KBi2NbS6 (C2/m)

KBi2NbS6 was modelled from KLa2NbO6 (C2/m) by replacing La by Bi, then replacing O by S.

We optimised the atoms and lattice with plane-wave PBEsol in VASP, keeping the symmetry. We then ran the hybrid HSE06 (VASP) on the result. For comparison we relaxed it with the machine-learned potential SevenNet-0.

Computing times, on virtual CPUs of a shared AMD EPYC server
Method | k-points | One run
PBEsol (VASP) | 4×4×2 | 4.8 min on 6 CPUs
r2SCAN (VASP) | 4×4×2 | 7.7 min on 6 CPUs
LC-ωPBE (VASP) | 2×2×1 | 5.3 min on 16 CPUs
HSE06 (VASP) | 2×2×1 | 3.5 min on 16 CPUs
SevenNet-0 | n/a | under 1 s on 1 CPU
One run is the wall time to compute the 20-atom cell from scratch, at fixed geometry with those k-points, plus any analysis of its bands, orbitals and charges, which differs between methods.

A machine-learned potential finds that this structure, once disturbed, distorts and gains at least 20 meV per atom. Spin-orbit coupling is left out of the properties listed below, though the crystal holds Bi. The formation energy's elemental references include the S8 molecule.

{"space_group": "C2/m (No. 12)", "abc_angstrom": [15.225, 6.688, 10.516], "angles": [90, 108.43, 90], "sites": [["S", "4g", 0, 0.2398, 0], ["S", "4i", 0.323, 0, 0.4922], ["S", "8j", 0.4576, 0.2411, 0.2928], ["S", "8j", 0.234, 0.2492, 0.1596], ["K", "4i", 0.1251, 0, 0.5052], ["Nb", "4i", 0.3347, 0, 0.2867], ["Bi", "4i", 0.8661, 0, 0.0805], ["Bi", "4i", 0.5725, 0, 0.1995]]}

Property | PBEsol | HSE06 | SevenNet-0
Band gap (eV) | 0.55 | 1.31 | n/a
Formation energy (eV/atom) | −0.667 | n/a | −0.678
Volume per atom (Å³) | 25.40 | n/a | 26.81
Harmonic-mean electron mass (m_e) | 0.949 | n/a | n/a

In PBEsol the gap is nearly direct; the valence edge is mainly S p; the conduction edge is mainly Nb d and Bi p. LC-ωPBE typically makes a semiconductor's gap 4.5 eV too wide. The hybrid LC-ωPBE in the program VASP disagrees on the band gap, giving 6.13 eV.

At 0 K, SevenNet-0 finds almost no stiffness against one strain.